Computed properties of Nb2Rh (I4/mcm)

The starting structure is a calculated one from the Alexandria database (agm002166672).

We optimised the atoms and lattice with plane-wave r2SCAN in our DFT code, keeping the symmetry. We then ran the hybrid HSE06 (our DFT code) on the result. For comparison we relaxed it with PBEsol (our DFT code) and the machine-learned potential PET-MAD-S 1.6.

Computing times, on virtual CPUs of a shared AMD EPYC server
Method | k-points | One run
r2SCAN (our DFT code) | 9×9×9 | 42 s on 1 CPU
r2SCAN (VASP) | 9×9×9 | not given
PBEsol (our DFT code) | 9×9×9 | 31 s on 1 CPU
r2SCAN-L (VASP) | 9×9×9 | not given
r2SCAN+SOC (our DFT code) | 9×9×9 | 85 s on 1 CPU
HSE06 (our DFT code) | 9×9×9 | 42 s on 8 CPUs
HISS (our DFT code) | 9×9×9 | 57 s on 8 CPUs
PET-MAD-S 1.6 | n/a | under 1 s on 1 CPU
One run is the wall time to compute the 6-atom cell from scratch, at fixed geometry with those k-points, plus any analysis of its bands, orbitals and charges, which differs between methods.

HSE06 tends to make a metal's bands too wide and its moments too large, so a GGA is often nearer to measurement. The density of states is a broadened average over interpolated bands, and can be 20% or more from the value at the Fermi level itself.

Property | Method and value
Formation energy (eV/atom) | r2SCAN gives −0.293, PBEsol gives −0.257, PET-MAD-S 1.6 gives −0.273
Volume per atom (Å³) | r2SCAN gives 17.08, PBEsol gives 16.72, PET-MAD-S 1.6 gives 17.18
Bulk modulus (GPa) | PBEsol gives 219, PET-MAD-S 1.6 gives 193
Density of states at E_F (states/eV per atom) | r2SCAN gives 0.78, HSE06 gives 0.64, PBEsol gives 0.81
Shear modulus (GPa) | PBEsol gives 67, PET-MAD-S 1.6 gives 51
Debye temperature from elasticity (K) | PBEsol gives 347, PET-MAD-S 1.6 gives 305
Highest phonon at Γ (cm⁻¹) | PBEsol gives 316, PET-MAD-S 1.6 gives 277

It has no band gap in r2SCAN, and the states at the Fermi level are mainly Nb d. It has none in HSE06 or HISS either.

At 0 K, PBEsol finds no imaginary vibration at the zone centre.

data_Nb2Rh
_symmetry_space_group_name_H-M 'I4/mcm'
_symmetry_Int_Tables_number 140
_cell_length_a 6.258
_cell_length_b 6.258
_cell_length_c 5.235
_cell_angle_alpha 90
_cell_angle_beta 90
_cell_angle_gamma 90
loop_
_atom_site_label
_atom_site_fract_x
_atom_site_fract_y
_atom_site_fract_z
Nb1 0.345 0.155 0
Rh1 0 0 0.25